CdYZn4 (P6/mmm)

CdYZn4 was derived from MgYZn4 (P6/mmm) by replacing Mg by Cd.

Our DFT code relaxed the cell in r2SCAN, with our DFT code's soft PAW datasets, plane waves to 500 eV, Gaussian smearing of 0.1 eV. A copy was also relaxed with the hybrid HSE06 (our DFT code).

Computing times, on virtual CPUs of a shared AMD EPYC server
Method | k-points | One run
r2SCAN (our DFT code) | 10×10×6 | 38 s on 1 CPU
MS2 (GPAW) | 10×10×6 | not given
HISS (our DFT code) | 8×8×5 | 46 s on 4 CPUs
HSE06 (our DFT code) | 8×8×5 | 43 s on 4 CPUs
One run is the wall time to compute the 6-atom cell from scratch, at fixed geometry with those k-points, plus any analysis of its bands, orbitals and charges, which differs between methods.

The plasma energy is the unscreened one, from the bands' slopes on the Fermi surface, which was sampled on a fine grid of its own, and not on the k-mesh. It is not the plasmon's energy, which is shifted by transitions between bands. Among metals that have been measured, Drude fits to optical data mostly come within 10% of such values for simple and noble metals. They are up to about 40% lower for transition metals and their compounds, and lower still for strongly correlated ones. The mean over directions is a root mean square. The resistivity is only the part that phonons cause in a perfect, ordered crystal, by the Boltzmann equation with harmonic phonons and no thermal expansion. In tests, half of 74 compounds measured 1.1 to 2 times r2SCAN's value, or 1.2 to 2.1 times PBEsol's, in part from their defects. A quarter measured more, carbides often several times as much, and a few about a third less than was computed. The mean over directions is the inverse of the mean conductivity, and is near a polycrystal's value. HSE06 tends to make a metal's bands too wide and its moments too large, so a GGA is often nearer to measurement.

The crystal is hexagonal (P6/mmm). Its primitive cell in JSON:
{"lattice_angstrom": [[4.3276, 0.0, 0.0], [-2.1638, 3.7478, 0.0], [0.0, 0.0, 6.7425]], "species": ["Cd", "Zn", "Zn", "Zn", "Zn", "Y"], "fractional": [[0.0, 0.0, 0.5], [0.3333, 0.6667, 0.2761], [0.6667, 0.3333, 0.7239], [0.6667, 0.3333, 0.2761], [0.3333, 0.6667, 0.7239], [0.0, 0.0, 0.0]]}

Property | Method and value
Formation energy (eV/atom) | r2SCAN gives −0.279, HSE06 gives −0.270
Volume per atom (Å³) | r2SCAN gives 18.23, HSE06 gives 18.79
Resistivity from phonons at 300 K (mean over directions), in μΩ cm | r2SCAN gives 22.6
Drude plasma energy (mean over directions), in eV | r2SCAN gives 5.85

It has no band gap in r2SCAN, and the states at the Fermi level are mainly Y d and Zn p. It has none in HISS or HSE06 either.

At 0 K, r2SCAN finds no imaginary vibration in a supercell of 192 atoms.